Relaxed structures from a DFT study of interstitial C in LiTaO3 (R3c)

They can include metastable forms and reference structures, such as a clean host or a free molecule. Learned potentials proposed many of the starting structures, and made any amorphous part.

A periodic cell (CLi38O114Ta38, charge -2), relaxed in r2SCAN:
191
Lattice="7.706 10.3812 4.6005 12.8434 -1.483 -4.6005 -5.1374 11.8642 -4.6005" pbc="T T T"
Li 7.75 10.357 -9.16
O 8.387 8.883 -7.57
O 6.145 10.479 -7.585
O 8.668 11.571 -7.64
Li 7.843 13.238 -7.064
Li 5.155 8.897 -6.861
Li 10.272 8.882 -6.877
Ta 10.269 5.928 -6.182
Ta 2.513 10.379 -6.22
Ta 7.759 10.399 -6.191
Ta 10.285 14.818 -6.174
O 4.16 10.089 -5.256
C 7.009 11.948 -5.35
O 3.841 13.682 -5.3
O 9.677 16.398 -5.259
O 12.212 3.004 -5.232
O 9.271 4.601 -5.226
O 6.79 5.708 -5.232
O 11.911 5.713 -5.212
O 4.477 7.423 -5.217
O 9.625 7.458 -5.229
O 1.55 9.046 -5.245
O 6.684 8.994 -5.238
O 11.853 9.028 -5.222
O -0.922 10.165 -5.239
O 9.413 10.181 -5.214
O 1.918 11.89 -5.202
O 12.189 11.889 -5.215
O 9.329 13.58 -5.158
O 11.963 14.615 -5.249
O 6.946 14.912 -5.192
O 11.867 17.964 -5.224
O 5.942 12.765 -5.121
Li 2.587 7.444 -4.552
Li 7.703 7.401 -4.59
Li 12.85 7.398 -4.567
Li -0.006 11.828 -4.568
Li 12.844 16.305 -4.563
Li 7.808 16.442 -4.55
Li 10.284 2.944 -4.513
Li 4.677 11.677 -4.453
Li 10.207 11.898 -4.54
Ta 10.295 -0.054 -3.89
Ta 7.741 4.416 -3.862
Ta 12.845 4.437 -3.877
Ta -0.008 8.865 -3.903
Ta 5.183 8.885 -3.928
Ta 10.275 8.908 -3.883
Ta -2.523 13.325 -3.923
Ta 12.846 13.332 -3.891
Ta 2.501 13.4 -3.875
Ta 7.564 13.421 -3.942
Ta 10.292 17.799 -3.89
Ta 15.417 17.774 -3.882
O 10.956 1.545 -3.001
O 13.886 3.109 -2.958
O 5.719 10.461 -2.95
O 10.925 19.342 -2.957
O 8.651 -0.194 -2.912
O 5.789 1.54 -2.925
O 3.549 3.116 -2.941
O 8.765 3.142 -2.929
O 6.063 4.236 -2.921
O 11.218 4.187 -2.913
O 3.231 5.965 -2.909
O 8.358 5.976 -2.929
O 13.49 5.972 -2.929
O 1.004 7.57 -2.925
O 6.141 7.565 -2.919
O 11.281 7.565 -2.931
O -1.655 8.679 -2.928
O 3.493 8.67 -2.943
O 8.623 8.695 -2.928
O 13.767 8.696 -2.938
O 0.641 10.42 -2.939
O 10.923 10.421 -2.91
O 16.058 10.43 -2.927
O -1.561 11.989 -2.941
O 13.86 12.015 -2.937
O 3.561 12.078 -2.926
O 8.717 12.095 -2.909
O 11.219 13.139 -2.913
O 0.856 13.155 -2.919
O 16.329 13.163 -2.894
O -1.918 14.861 -2.931
O 3.215 14.88 -2.906
O 8.408 14.923 -2.878
O 13.494 14.863 -2.93
O 16.412 16.435 -2.931
O 0.987 16.467 -2.918
O 6.138 16.485 -2.88
O 11.284 16.469 -2.939
O 3.481 17.57 -2.943
O 8.636 17.608 -2.942
O 13.759 17.574 -2.933
O 6.123 13.263 -2.659
Li 7.685 10.431 -2.383
Li 7.74 1.513 -2.295
Li 0.014 5.933 -2.25
Li 5.148 5.937 -2.269
Li 10.279 5.85 -2.259
Li 15.412 5.924 -2.268
Li 2.578 10.372 -2.283
Li 12.835 10.392 -2.269
Li -0.021 14.837 -2.255
Li 10.282 14.824 -2.296
Li 7.683 19.258 -2.288
Li 15.402 14.827 -2.243
Li 5.115 14.885 -2.177
Ta 0.012 2.959 -1.594
Ta 5.1 2.991 -1.605
Ta 2.593 7.428 -1.596
Ta 7.71 7.411 -1.588
Ta 12.845 7.429 -1.597
Ta 18.002 7.404 -1.599
Ta -0.006 11.843 -1.584
Ta 5.143 11.909 -1.572
Ta 10.202 11.881 -1.623
Ta 15.424 11.86 -1.576
Ta 2.558 16.313 -1.586
Ta 7.739 16.267 -1.601
Ta 12.857 16.299 -1.581
Ta 5.141 20.718 -1.607
Ta 10.402 2.815 -1.526
O 1.947 0.028 -0.68
O 4.131 1.608 -0.674
O 1.656 2.758 -0.64
O 4.446 4.521 -0.645
O 9.705 4.455 -0.628
O 1.563 6.108 -0.639
O 6.708 6.072 -0.641
O 11.857 6.122 -0.612
O 4.231 7.225 -0.627
O 9.349 7.189 -0.632
O 14.499 7.211 -0.644
O 7.051 8.926 -0.621
O 17.337 8.949 -0.645
O 1.925 8.95 -0.632
O 12.204 8.956 -0.643
O 4.123 10.548 -0.625
O 9.267 10.529 -0.628
O 14.411 10.538 -0.63
O 19.56 10.534 -0.636
O 6.77 11.621 -0.608
O 17.063 11.644 -0.635
O 1.646 11.657 -0.634
O 11.908 11.662 -0.629
O 4.448 13.386 -0.56
O 9.621 13.401 -0.611
O 14.765 13.383 -0.608
O 1.577 14.97 -0.63
O 6.703 15.018 -0.579
O 11.837 14.974 -0.636
O 4.214 16.097 -0.624
O 9.375 16.142 -0.593
O 1.903 17.832 -0.646
O 7.075 17.849 -0.632
O 4.134 19.397 -0.65
O 1.661 20.543 -0.644
O 6.651 2.822 -0.534
Li 7.753 4.441 -0.039
Li 2.548 4.467 0.043
Li 5.134 8.907 0.016
Li 10.286 8.869 0.025
Li 15.4 8.892 0.009
Li 7.69 13.338 0.004
Li 12.831 13.35 0.007
Li 5.158 17.775 0.01
Li 2.55 13.34 0.053
Ta 5.136 5.924 0.709
Ta 10.274 5.877 0.688
Ta 2.583 10.379 0.706
Ta 7.714 10.363 0.706
Ta 12.812 10.425 0.684
Ta 5.131 14.831 0.74
Ta 10.267 14.845 0.708
O 10.914 7.449 1.648
O 3.505 5.743 1.66
O 5.793 7.462 1.663
O 8.702 9.032 1.664
O 3.573 9.053 1.669
O 13.838 9.068 1.651
O 6.06 10.175 1.671
O 11.191 10.157 1.651
O 8.353 11.901 1.663
O 6.138 13.497 1.675
O 8.623 14.626 1.67
O 5.791 16.358 1.691
Li 7.712 7.395 2.326
Li 10.267 11.83 2.314
Li 5.137 11.86 2.334

A periodic cell (CLi38O114Ta38, charge -1, atomic moments summing to 0.7 μB), relaxed in r2SCAN:
191
Lattice="7.706 10.3812 4.6005 12.8434 -1.483 -4.6005 -5.1374 11.8642 -4.6005" pbc="T T T"
O 8.514 9.071 -7.806
O 8.646 11.783 -7.56
O 6.165 10.52 -7.542
Li 5.105 8.9 -6.882
Li 10.336 8.905 -6.93
Li 7.704 13.369 -6.84
Ta 7.838 10.354 -6.298
Ta 10.296 5.927 -6.187
Ta 2.561 10.395 -6.158
Ta 10.295 14.848 -6.172
O 7.37 8.46 -5.751
O 7.144 12.011 -5.273
O 12.194 3.01 -5.214
O 9.271 4.616 -5.223
O 6.785 5.695 -5.223
O 11.936 5.715 -5.222
O 9.73 7.446 -5.188
O 4.526 7.486 -5.199
O 1.538 9.055 -5.233
O 11.873 9.069 -5.215
O -0.937 10.184 -5.221
O 9.444 10.202 -5.25
O 1.902 11.946 -5.231
O 12.209 11.932 -5.226
O 4.149 13.506 -5.215
O 9.328 13.552 -5.183
O 6.789 14.669 -5.217
O 11.951 14.655 -5.221
O 9.643 16.387 -5.226
O 11.84 17.975 -5.22
O 4.119 10.198 -5.117
C 6.639 9.3 -5.018
Li 10.278 2.964 -4.557
Li 2.558 7.428 -4.559
Li 5.231 11.803 -4.642
Li -0.006 11.867 -4.564
Li 10.296 11.887 -4.56
Li 7.721 16.32 -4.556
Li 12.87 16.344 -4.56
Li 7.879 7.2 -4.481
Li 12.828 7.414 -4.547
Ta 10.299 -0.008 -3.866
Ta 7.704 4.419 -3.881
Ta 12.851 4.451 -3.87
Ta -0.002 8.877 -3.888
Ta 10.291 8.921 -3.886
Ta 7.687 13.306 -3.923
Ta -2.551 13.39 -3.898
Ta 2.577 13.354 -3.88
Ta 12.852 13.368 -3.875
Ta 10.272 17.81 -3.875
Ta 15.429 17.841 -3.891
Ta 5.07 8.891 -3.743
O 13.74 17.59 -2.996
O 8.646 -0.212 -2.906
O 5.791 1.548 -2.928
O 10.921 1.535 -2.916
O 3.58 3.141 -2.93
O 8.707 3.114 -2.918
O 13.852 3.133 -2.903
O 11.188 4.244 -2.927
O 6.056 4.258 -2.926
O 3.201 5.992 -2.91
O 8.34 5.98 -2.933
O 13.486 5.987 -2.913
O 0.938 7.544 -2.899
O 11.29 7.594 -2.911
O -1.66 8.692 -2.937
O 3.298 8.7 -2.904
O 8.63 8.678 -2.944
O 13.762 8.716 -2.904
O 0.623 10.431 -2.927
O 10.933 10.443 -2.911
O 16.058 10.444 -2.917
O 8.714 12.027 -2.921
O 13.854 12.038 -2.922
O -1.56 12.057 -2.931
O 3.542 12.051 -2.881
O 6.052 13.14 -2.911
O 0.925 13.158 -2.925
O 11.203 13.154 -2.923
O 16.333 13.164 -2.905
O -1.891 14.916 -2.937
O 3.218 14.898 -2.93
O 8.339 14.894 -2.927
O 13.495 14.891 -2.916
O 1 16.49 -2.913
O 6.129 16.485 -2.92
O 11.272 16.493 -2.909
O 16.411 16.523 -2.906
O 3.49 17.602 -2.934
O 8.622 17.603 -2.93
O 10.916 19.342 -2.907
O 6.082 7.548 -2.84
O 5.711 10.437 -2.818
Li 7.711 1.475 -2.261
Li -0.008 5.914 -2.251
Li 10.276 5.941 -2.273
Li 15.407 5.946 -2.256
Li 7.681 10.374 -2.342
Li 12.845 10.402 -2.256
Li 0.015 14.845 -2.26
Li 5.138 14.839 -2.269
Li 10.266 14.842 -2.277
Li 15.411 14.855 -2.263
Li 7.704 19.282 -2.265
Li 5.112 5.916 -2.24
Li 2.524 10.404 -2.244
Ta 0.009 2.979 -1.579
Ta 5.154 2.979 -1.583
Ta 10.284 2.977 -1.57
Ta 2.538 7.431 -1.563
Ta 7.703 7.419 -1.573
Ta 12.843 7.431 -1.574
Ta 17.972 7.428 -1.588
Ta 0.002 11.882 -1.587
Ta 5.122 11.9 -1.557
Ta 10.272 11.877 -1.581
Ta 15.426 11.862 -1.577
Ta 2.576 16.331 -1.581
Ta 7.714 16.292 -1.601
Ta 12.855 16.347 -1.578
Ta 5.139 20.775 -1.589
O 1.958 0.098 -0.674
O 4.135 19.424 -0.678
O 1.646 20.561 -0.66
O 4.16 1.659 -0.631
O 1.674 2.798 -0.65
O 6.798 2.786 -0.627
O 4.501 4.518 -0.631
O 9.625 4.51 -0.63
O 1.547 6.073 -0.611
O 6.718 6.097 -0.602
O 11.845 6.097 -0.621
O 4.198 7.223 -0.619
O 9.357 7.22 -0.63
O 14.494 7.229 -0.616
O 1.891 8.944 -0.575
O 7.065 8.96 -0.627
O 12.197 8.96 -0.62
O 17.338 8.959 -0.621
O 14.415 10.547 -0.621
O 19.559 10.547 -0.626
O 4.119 10.561 -0.597
O 9.271 10.555 -0.621
O 1.649 11.669 -0.624
O 6.772 11.691 -0.599
O 11.925 11.673 -0.626
O 17.066 11.658 -0.615
O 4.46 13.432 -0.606
O 9.634 13.409 -0.623
O 14.763 13.388 -0.611
O 1.576 15.007 -0.62
O 6.697 14.993 -0.62
O 11.84 15.021 -0.625
O 4.222 16.127 -0.619
O 9.355 16.12 -0.622
O 7.062 17.845 -0.639
O 1.952 17.867 -0.633
Li 2.579 4.471 0.039
Li 7.714 4.459 0.046
Li 5.131 8.913 0.039
Li 10.273 8.912 0.034
Li 2.553 13.363 0.045
Li 7.712 13.365 0.039
Li 12.832 13.364 0.026
Li 5.144 17.811 0.012
Li 15.417 8.911 0.055
Ta 5.136 5.946 0.721
Ta 10.279 5.945 0.716
Ta 2.56 10.393 0.724
Ta 7.701 10.4 0.713
Ta 12.845 10.395 0.72
Ta 5.132 14.839 0.723
Ta 10.28 14.848 0.719
O 3.493 5.757 1.676
O 5.782 7.483 1.664
O 10.927 7.482 1.657
O 3.563 9.067 1.68
O 8.704 9.076 1.668
O 13.832 9.073 1.678
O 6.053 10.192 1.672
O 11.195 10.189 1.662
O 8.352 11.926 1.675
O 6.137 13.521 1.684
O 8.623 14.632 1.666
O 5.79 16.37 1.673
Li 7.708 7.43 2.326
Li 5.139 11.875 2.344
Li 10.281 11.875 2.324
Li 7.748 10.368 4.544

A periodic cell (CLi38O114Ta38, charge +1, atomic moments summing to 0.7 μB), relaxed in r2SCAN:
191
Lattice="7.706 10.3812 4.6005 12.8434 -1.483 -4.6005 -5.1374 11.8642 -4.6005" pbc="T T T"
O 8.438 9.096 -7.768
O 8.652 11.868 -7.591
O 6.149 10.519 -7.488
Li 5.056 8.891 -7.114
Li 10.317 8.889 -6.923
Li 7.685 13.46 -6.849
Ta 7.906 10.57 -6.436
Ta 10.295 5.922 -6.205
Ta 2.56 10.382 -6.18
Ta 10.289 14.845 -6.184
O 7.366 8.402 -5.669
O 9.373 10.198 -5.286
O 7.131 11.972 -5.302
O 12.187 3.007 -5.218
O 9.264 4.619 -5.226
O 6.787 5.702 -5.224
O 11.931 5.715 -5.233
O 4.535 7.508 -5.194
O 9.715 7.451 -5.214
O 1.559 9.053 -5.226
O 11.835 9.085 -5.225
O -0.923 10.18 -5.233
O 4.195 10.163 -5.181
O 1.929 11.923 -5.231
O 12.196 11.94 -5.23
O 4.141 13.502 -5.218
O 9.301 13.534 -5.218
O 6.782 14.647 -5.232
O 11.932 14.653 -5.221
O 9.63 16.375 -5.231
O 11.833 17.969 -5.224
C 6.677 9.181 -5.076
Li 10.271 2.96 -4.57
Li 2.528 7.396 -4.583
Li 12.814 7.42 -4.56
Li 0.025 11.846 -4.579
Li 5.198 11.834 -4.643
Li 10.287 11.886 -4.554
Li 7.7 16.322 -4.572
Li 12.856 16.338 -4.569
Li 7.959 7.096 -4.435
Ta -2.457 13.407 -3.979
Ta 10.288 0.005 -3.882
Ta 7.708 4.397 -3.896
Ta 12.817 4.451 -3.867
Ta -0.004 8.89 -3.887
Ta 10.282 8.911 -3.888
Ta 7.702 13.338 -3.9
Ta 2.571 13.353 -3.884
Ta 12.843 13.371 -3.878
Ta 10.253 17.792 -3.892
Ta 15.428 17.83 -3.929
Ta 4.939 8.903 -3.729
O 8.591 8.681 -2.983
O -1.887 14.918 -2.957
O 13.763 17.621 -2.968
O 8.651 -0.218 -2.91
O 10.919 1.535 -2.925
O 5.789 1.551 -2.943
O 3.575 3.145 -2.939
O 8.698 3.098 -2.923
O 13.848 3.15 -2.914
O 11.164 4.244 -2.93
O 6.045 4.265 -2.938
O 3.186 6.016 -2.931
O 8.325 5.961 -2.929
O 13.463 5.988 -2.924
O 0.943 7.553 -2.904
O 6.06 7.608 -2.884
O 11.258 7.595 -2.914
O -1.661 8.693 -2.945
O 3.278 8.746 -2.881
O 13.743 8.709 -2.921
O 0.611 10.441 -2.929
O 5.738 10.414 -2.881
O 10.908 10.446 -2.937
O 16.051 10.435 -2.927
O 3.546 12.034 -2.908
O 8.706 12.025 -2.937
O 13.846 12.04 -2.927
O -1.587 12.06 -2.936
O 6.052 13.121 -2.945
O 0.91 13.155 -2.937
O 11.195 13.158 -2.924
O 16.331 13.151 -2.918
O 3.208 14.89 -2.929
O 8.337 14.885 -2.939
O 13.483 14.904 -2.919
O 0.998 16.495 -2.928
O 6.123 16.481 -2.93
O 11.277 16.508 -2.908
O 16.409 16.536 -2.914
O 3.483 17.602 -2.937
O 8.611 17.593 -2.936
O 10.887 19.343 -2.94
Li 7.706 1.461 -2.263
Li -0.023 5.912 -2.266
Li 5.104 5.935 -2.275
Li 10.252 5.936 -2.292
Li 15.39 5.942 -2.272
Li 7.686 10.386 -2.279
Li 12.831 10.399 -2.272
Li 5.134 14.829 -2.282
Li 10.267 14.848 -2.275
Li 0.017 14.854 -2.26
Li 15.409 14.855 -2.275
Li 7.701 19.283 -2.275
Li 2.491 10.435 -2.219
Ta 0.001 2.977 -1.586
Ta 5.172 3.009 -1.621
Ta 10.267 2.972 -1.569
Ta 7.689 7.426 -1.583
Ta 12.836 7.427 -1.576
Ta 17.956 7.419 -1.605
Ta -0.012 11.891 -1.588
Ta 5.116 11.88 -1.576
Ta 10.268 11.878 -1.585
Ta 15.416 11.853 -1.594
Ta 2.572 16.326 -1.59
Ta 7.691 16.308 -1.596
Ta 12.855 16.342 -1.58
Ta 5.151 20.776 -1.604
Ta 2.498 7.395 -1.539
O 1.957 0.094 -0.667
O 4.18 1.644 -0.651
O 1.681 2.791 -0.673
O 4.141 19.44 -0.668
O 1.638 20.551 -0.68
O 6.791 2.777 -0.636
O 4.489 4.508 -0.64
O 9.616 4.505 -0.63
O 1.536 6.054 -0.612
O 6.687 6.104 -0.638
O 11.829 6.1 -0.63
O 4.176 7.221 -0.632
O 9.335 7.224 -0.637
O 14.484 7.22 -0.63
O 1.875 8.935 -0.583
O 17.347 8.946 -0.613
O 7.054 8.959 -0.637
O 12.194 8.96 -0.625
O 4.108 10.55 -0.621
O 14.412 10.54 -0.629
O 19.566 10.535 -0.619
O 9.259 10.554 -0.636
O 17.062 11.644 -0.618
O 1.632 11.666 -0.631
O 6.767 11.675 -0.627
O 11.919 11.665 -0.636
O 4.471 13.411 -0.626
O 9.632 13.409 -0.627
O 14.761 13.385 -0.622
O 1.563 15.014 -0.625
O 6.689 14.988 -0.635
O 11.837 15.036 -0.623
O 4.213 16.119 -0.624
O 9.341 16.109 -0.637
O 7.058 17.849 -0.639
O 1.942 17.869 -0.632
Li 2.567 4.466 0.035
Li 7.699 4.467 0.034
Li 5.12 8.907 0.028
Li 10.266 8.913 0.019
Li 15.414 8.899 0.037
Li 2.55 13.361 0.028
Li 7.702 13.357 0.025
Li 12.821 13.359 0.005
Li 5.141 17.807 0.011
Ta 5.125 5.942 0.711
Ta 10.27 5.943 0.71
Ta 2.544 10.385 0.718
Ta 7.691 10.395 0.708
Ta 12.847 10.392 0.709
Ta 5.129 14.83 0.712
Ta 10.265 14.849 0.714
O 5.769 7.48 1.648
O 3.481 5.751 1.668
O 10.918 7.481 1.653
O 3.55 9.066 1.675
O 8.702 9.082 1.669
O 13.843 9.076 1.686
O 6.043 10.189 1.664
O 11.196 10.19 1.657
O 8.337 11.924 1.665
O 6.136 13.518 1.681
O 8.616 14.635 1.666
O 5.779 16.367 1.662
Li 7.698 7.431 2.299
Li 5.136 11.869 2.331
Li 10.269 11.878 2.276
Li 7.742 10.34 4.392

A periodic cell (CLi38O114Ta38, charge +3, atomic moments summing to 0.7 μB), relaxed in r2SCAN:
191
Lattice="7.706 10.3812 4.6005 12.8434 -1.483 -4.6005 -5.1374 11.8642 -4.6005" pbc="T T T"
O 8.357 8.981 -7.587
O 6.151 10.54 -7.543
O 8.615 11.669 -7.531
Li 5.116 8.911 -6.862
Li 10.274 8.911 -6.899
Li 7.697 13.363 -6.858
Ta 10.308 5.957 -6.209
Ta 7.677 10.347 -6.16
Ta 2.576 10.389 -6.181
Ta 10.268 14.868 -6.158
O 12.226 3.007 -5.229
O 9.291 4.598 -5.245
O 6.792 5.723 -5.239
O 11.92 5.724 -5.22
O 4.487 7.465 -5.219
O 9.622 7.458 -5.226
O 6.7 9.031 -5.226
O 1.563 9.056 -5.238
O 11.826 9.057 -5.25
O -0.926 10.135 -5.249
O 4.227 10.174 -5.232
O 9.347 10.174 -5.245
O 1.925 11.905 -5.225
O 7.062 11.902 -5.241
O 12.201 11.915 -5.225
O 4.11 13.511 -5.242
O 9.273 13.505 -5.242
O 6.776 14.616 -5.233
O 11.919 14.633 -5.215
O 9.62 16.374 -5.218
O 11.837 17.951 -5.23
Li 10.322 2.956 -4.599
Li 2.567 7.432 -4.579
Li 7.696 7.407 -4.569
Li 12.838 7.42 -4.563
Li 5.131 11.867 -4.569
Li 10.275 11.864 -4.623
Li 7.712 16.318 -4.587
Li 12.836 16.307 -4.577
Li 0.044 11.767 -4.508
Li 15.259 20.726 -4.519
Ta 7.79 4.46 -3.954
Ta 10.268 -0.011 -3.905
Ta 12.849 4.441 -3.878
Ta 0.012 8.885 -3.894
Ta 5.11 8.9 -3.874
Ta 10.262 8.884 -3.906
Ta 2.555 13.342 -3.881
Ta 7.695 13.355 -3.898
Ta 12.864 13.363 -3.897
Ta 10.286 17.807 -3.876
Ta 15.371 17.789 -3.86
Ta -2.608 13.435 -3.767
O 5.824 1.559 -2.982
O 3.616 3.157 -3.001
O -1.581 12.042 -2.959
O 8.632 -0.208 -2.936
O 10.925 1.527 -2.935
O 8.701 3.122 -2.938
O 13.861 3.122 -2.92
O 11.191 4.232 -2.933
O 6.081 4.312 -2.931
O 3.227 6.008 -2.93
O 8.363 5.984 -2.949
O 13.477 5.983 -2.915
O 1.003 7.564 -2.93
O 6.146 7.587 -2.926
O 11.282 7.6 -2.919
O -1.651 8.691 -2.932
O 3.475 8.705 -2.92
O 8.635 8.697 -2.914
O 13.768 8.7 -2.909
O 0.629 10.433 -2.95
O 5.775 10.428 -2.933
O 10.93 10.427 -2.946
O 16.062 10.446 -2.94
O 3.564 12.031 -2.922
O 8.7 12.008 -2.936
O 13.847 12.033 -2.917
O 0.898 13.138 -2.944
O 6.061 13.131 -2.934
O 11.204 13.155 -2.92
O 16.342 13.166 -2.942
O -1.842 14.883 -2.904
O 3.198 14.889 -2.948
O 8.357 14.865 -2.932
O 13.492 14.893 -2.935
O 1.016 16.483 -2.933
O 6.143 16.456 -2.948
O 11.288 16.484 -2.931
O 16.404 16.489 -2.914
O 3.508 17.613 -2.923
O 8.63 17.58 -2.929
O 13.745 17.618 -2.917
O 10.922 19.34 -2.932
Li 12.849 10.382 -2.361
Li 7.719 1.474 -2.257
Li 0.003 5.917 -2.254
Li 10.293 5.941 -2.319
Li 15.407 5.941 -2.283
Li 5.128 6.016 -2.276
Li 2.55 10.396 -2.289
Li 7.68 10.37 -2.282
Li 5.121 14.808 -2.281
Li 10.29 14.854 -2.293
Li 15.408 14.864 -2.312
Li 7.795 19.263 -2.286
Li 0.048 14.844 -2.247
C 3.158 0.815 -1.661
Ta 5.211 3.097 -1.742
Ta 10.268 11.866 -1.682
Ta 15.48 11.939 -1.658
Ta 5.164 20.465 -1.683
Ta 10.28 2.917 -1.626
Ta 0.047 2.95 -1.569
Ta 2.555 7.43 -1.569
Ta 7.695 7.392 -1.598
Ta 12.853 7.419 -1.58
Ta 17.977 7.396 -1.596
Ta -0.006 11.867 -1.582
Ta 5.135 11.853 -1.587
Ta 2.588 16.323 -1.584
Ta 7.7 16.318 -1.611
Ta 12.838 16.318 -1.577
O 2.241 0.164 -0.852
O 4.077 1.456 -0.87
O 11.832 14.994 -0.653
O 1.667 20.533 -0.658
O 6.722 2.724 -0.639
O 4.472 4.452 -0.626
O 9.603 4.472 -0.64
O 1.562 6.101 -0.621
O 6.688 6.073 -0.646
O 11.833 6.086 -0.647
O 4.214 7.193 -0.636
O 9.355 7.183 -0.641
O 14.493 7.214 -0.621
O 7.093 8.928 -0.612
O 17.359 8.943 -0.634
O 1.914 8.953 -0.612
O 12.186 8.953 -0.576
O 4.133 10.54 -0.621
O 14.46 10.535 -0.645
O 19.571 10.532 -0.624
O 9.318 10.572 -0.575
O 6.792 11.625 -0.637
O 11.875 11.63 -0.579
O 1.637 11.656 -0.632
O 17.075 11.66 -0.64
O 9.661 13.33 -0.563
O 4.51 13.392 -0.626
O 14.768 13.396 -0.635
O 1.567 14.997 -0.632
O 6.717 14.977 -0.631
O 4.227 16.097 -0.64
O 9.359 16.098 -0.647
O 1.93 17.848 -0.619
O 7.056 17.825 -0.631
O 4.154 19.37 -0.609
O 1.658 2.777 -0.545
Li 10.244 8.861 -0.27
Li 12.809 13.36 -0.102
Li 7.66 4.419 0.033
Li 2.564 4.487 -0.007
Li 5.134 8.885 0.02
Li 15.475 8.857 0.017
Li 2.578 13.344 -0.02
Li 7.708 13.319 0.023
Li 5.145 17.73 0.082
Ta 10.242 5.829 0.626
Ta 13.024 10.41 0.596
Ta 5.128 5.919 0.714
Ta 2.571 10.387 0.718
Ta 7.695 10.366 0.706
Ta 5.195 14.818 0.694
Ta 10.268 14.898 0.7
Li 10.185 12.044 1.043
O 11 7.433 1.614
O 8.33 11.923 1.639
O 3.485 5.719 1.675
O 5.768 7.457 1.658
O 3.575 9.065 1.676
O 8.769 9.07 1.705
O 13.854 9.066 1.669
O 6.073 10.159 1.678
O 6.155 13.519 1.691
O 8.659 14.618 1.694
O 5.781 16.37 1.659
O 11.287 10.366 1.927
Li 7.64 7.401 2.313
Li 5.161 11.857 2.319

A periodic cell (CLi16O48Ta16, charge +4), relaxed in r2SCAN:
81
Lattice="5.1374 -8.8982 0 -5.1374 -8.8982 0 -5.1374 -2.9661 -9.201" pbc="T T T"
Li -5.109 -11.8 -9.135
Ta -5.044 -5.919 -8.552
Ta -5.207 -14.776 -8.524
Ta -7.709 -10.384 -8.458
Ta -2.555 -10.42 -8.456
O -1.655 -14.874 -7.562
O -4.477 -4.374 -7.558
O -4.199 -19.476 -7.501
O -4.289 -16.225 -7.479
O -6.812 -14.997 -7.5
O -4.497 -13.343 -7.491
O -6.693 -11.673 -7.453
O -4.207 -10.639 -7.51
O -1.963 -8.828 -7.532
O -1.555 -11.67 -7.432
Li -5.131 -8.947 -7.357
O -7.072 -8.812 -7.443
O -4.196 -7.223 -7.422
Li -0.121 -9.019 -6.954
Li -7.711 -13.277 -6.879
Li -2.585 -13.205 -6.795
Ta -2.663 -16.079 -6.605
Ta -5.141 -11.88 -6.152
Ta 0.054 -11.912 -6.191
Ta -2.482 -7.368 -6.227
O -3.163 -14.785 -5.269
O -6.113 -13.215 -5.174
O -0.972 -13.157 -5.172
O -3.473 -12.094 -5.221
O -0.447 -10.271 -5.222
O -3.405 -8.83 -5.198
O -0.858 -7.644 -5.219
O -3.213 -5.962 -5.152
O -3.449 -3.268 -5.237
O -5.741 -10.34 -5.114
O -1.199 -16.617 -4.993
O -3.218 -17.514 -4.929
Li -2.358 -10.547 -4.836
Li -5.055 -14.839 -4.59
Li -2.5 -1.812 -4.563
Li 0.023 -14.761 -4.444
C -2.105 -17.287 -4.323
Ta -2.571 -13.359 -3.87
Ta -4.747 -9.021 -3.941
Ta -2.551 -4.526 -3.889
Ta -0.099 -8.908 -3.788
O -1.767 -17.77 -3.186
O -1.56 -14.687 -2.905
O -4.208 -13.574 -2.918
O 0.951 -13.603 -2.882
O -1.917 -11.8 -2.922
O 0.996 -10.203 -2.869
O -1.703 -9.081 -2.877
O -4.508 -7.443 -2.927
O 0.656 -7.376 -2.895
O -1.977 -2.894 -2.93
O -4.149 -10.319 -2.793
O -1.585 -5.765 -2.809
Li -0.014 -11.936 -2.467
Li -0.076 -3.04 -2.328
Li -2.595 -7.386 -2.164
Li 2.527 -7.314 -2.044
Ta -0.028 -14.854 -1.558
Ta 0.039 -5.961 -1.576
Ta 2.498 -10.481 -1.513
Ta -2.527 -10.425 -1.533
Li -2.518 -4.555 -0.751
O -0.904 -1.682 -0.695
O -1.006 -16.187 -0.602
O -0.636 -13.307 -0.607
O -0.853 -10.557 -0.61
O -3.149 -8.883 -0.577
O 1.969 -8.866 -0.631
O -3.495 -6.195 -0.627
O 1.663 -6.161 -0.586
O -0.59 -4.386 -0.613
O -3.476 -11.751 -0.54
O 1.609 -11.781 -0.546
O -0.97 -7.214 -0.529
Li -2.525 -13.448 -0.025
Li -5.106 -8.905 -0.007
